Crystal record: HfZrSn2S8 (P2/m)

This crystal was built from ZrTiS4 (C2/m) by replacing Ti by Sn, then making a 1 + 1 superlattice of Zr and Hf (100) planes ({0001} on the underlying hexagonal axes).

How was it computed?
The geometry is from r2SCAN+D3(BJ) (VASP, 450 eV cutoff) under symmetry constraints. Single-point runs followed with the hybrid HSE06+D3(BJ) (VASP). Values from rev-vdW-DF2 (VASP) follow a separate relaxation.

Computing times, on virtual CPUs of a shared Intel Xeon server
Method | k-points | One run
r2SCAN+D3(BJ) (VASP) | 8×4×2 | 4.5 min on 2 CPUs
rev-vdW-DF2 (VASP) | 8×4×2 | 3.2 min on 2 CPUs
r2SCAN+rVV10 (VASP) | 8×4×2 | 6.4 min on 2 CPUs
HSE06+D3(BJ) (VASP) | 4×3×1 | 2.5 min on 12 CPUs
One run is the wall time to compute the 12-atom cell from scratch, at fixed geometry with those k-points, plus any analysis of its bands, orbitals and charges, which differs between methods.

The formation energy's elemental references include the S8 molecule. Optical values are for the mean permittivity over polarisations, from direct transitions, broadened by 0.1 eV or more, and lack excitons, local fields and phonons. They have a k-mesh of their own (12×6×4), which can leave them a few per cent off. For HSE06+D3(BJ) they come from the transitions of r2SCAN+D3(BJ), all moved by the difference between the direct gaps, which can jump by a few tenths of an eV where that gap changes its k-point or its bands. The onset of absorption is not the band gap. In tests on known crystals, it was typically 23% too low in PBEsol and 8% too low in r2SCAN, but 9% too high with the hybrid HSE06. In tests on transparent crystals, the index at 589 nm was typically 11% too high in PBEsol and 6% too high in r2SCAN, and 3 or 4% off with the hybrid HSE06.

What does the calculation predict?
Property | r2SCAN+D3(BJ) | HSE06+D3(BJ) | rev-vdW-DF2
Band gap (eV) | 0.38 | 0.88 | 0.00
Formation energy (eV/atom) | −1.167 | n/a | −1.051
Volume per atom (Å³) | 22.93 | n/a | 22.79
Onset of strong absorption (10 per μm), in eV | 2.00 | 2.39 | n/a
Reflectance at 589 nm (%) | 30.9 | 28.4 | 34.4
Refractive index at 589 nm | 3.39 | 3.26 | 3.32

In r2SCAN+D3(BJ) the valence edge is mainly S p; the conduction edge is mainly Sn s, S p and Zr d.

Where are the atoms?
The crystal is monoclinic (P2/m). Its primitive cell in POSCAR format:
HfZrSn2S8
1.0
0 -3.6423 0
-6.3836 0 -0.0148
0.2648 0 -11.8354
S Sn Hf Zr
8 2 1 1
Direct
0.5 0.1652 0.6234
0 0.669 0.1224
0 0.331 0.8776
0.5 0.8348 0.3766
0.5 0.8354 0.8784
0 0.3332 0.3766
0 0.6668 0.6234
0.5 0.1646 0.1216
0.5 0.5 0
0 0 0.5
0 0 0
0.5 0.5 0.5

Hf has 6 S at 2.54 to 2.59 Å; Zr has 6 S at 2.55 to 2.61 Å; Sn has 6 S at 2.55 to 2.60 Å.